Crystal record: Sr4Au3Sn (Pmm2)

Sr4Au3Sn was derived from Sr4Ag3Sn (Pmm2) by replacing Ag by Au.

How was it computed?
VASP relaxed the cell in PBEsol, with PBE PAW potentials (Sr_sv, Sn_d, Au), a 520 eV cutoff, Gaussian smearing of 0.1 eV. That geometry also served for the hybrid HSE06 (VASP). A copy was also relaxed with the machine-learned potential PET-OMat-S and r2SCAN (VASP).

Computing times, on virtual CPUs of a shared AMD EPYC server
Method | k-points | One run
PBEsol (VASP) | 8×8×3 | 4 min on 2 CPUs
r2SCAN (VASP) | 8×8×3 | 2.5 min on 8 CPUs
HLE17 (VASP) | 8×8×3 | 7.3 min on 6 CPUs
HSE06 (VASP) | 8×8×4 | 66 min on 16 CPUs
PET-OMat-S | n/a | under 1 s on 1 CPU
One run is the wall time to compute the 8-atom cell from scratch, at fixed geometry with those k-points, plus any analysis of its bands, orbitals and charges, which differs between methods. HSE06 (VASP) takes its exact exchange from every second k-point along each axis.

HSE06 tends to make a metal's bands too wide and its moments too large, so a GGA is often nearer to measurement. The density of states is a broadened average over interpolated bands, and can be 20% or more from the value at the Fermi level itself.

Where are the atoms?
data_Sr4Au3Sn
_symmetry_space_group_name_H-M 'Pmm2'
_symmetry_Int_Tables_number 25
_cell_length_a 4.374
_cell_length_b 4.684
_cell_length_c 11.631
_cell_angle_alpha 90
_cell_angle_beta 90
_cell_angle_gamma 90
loop_
_atom_site_label
_atom_site_fract_x
_atom_site_fract_y
_atom_site_fract_z
Sr1 0 0 0.9968
Sr2 0 0.5 0.2875
Sr3 0.5 0 0.4994
Sr4 0.5 0.5 0.7742
Au1 0 0 0.7111
Au2 0 0.5 0.5669
Au3 0.5 0 0.215
Sn1 0.5 0.5 0.0692

What does the calculation predict?
Property | PBEsol | HSE06 | PET-OMat-S | r2SCAN
Formation energy (eV/atom) | −0.684 | n/a | −0.723 | −0.771
Volume per atom (Å³) | 29.79 | n/a | 31.56 | 30.95
Bulk modulus (GPa) | n/a | n/a | 33 | n/a
Density of states at E_F (states/eV per atom) | 0.67 | 0.50 | n/a | 0.65

It has no band gap in PBEsol, and the states at the Fermi level are mainly Sn p, Au p and Sr d. It has none in HSE06 either.

What is known of its stability?
At 0 K, PET-OMat-S finds no imaginary vibration in a supercell of 64 atoms.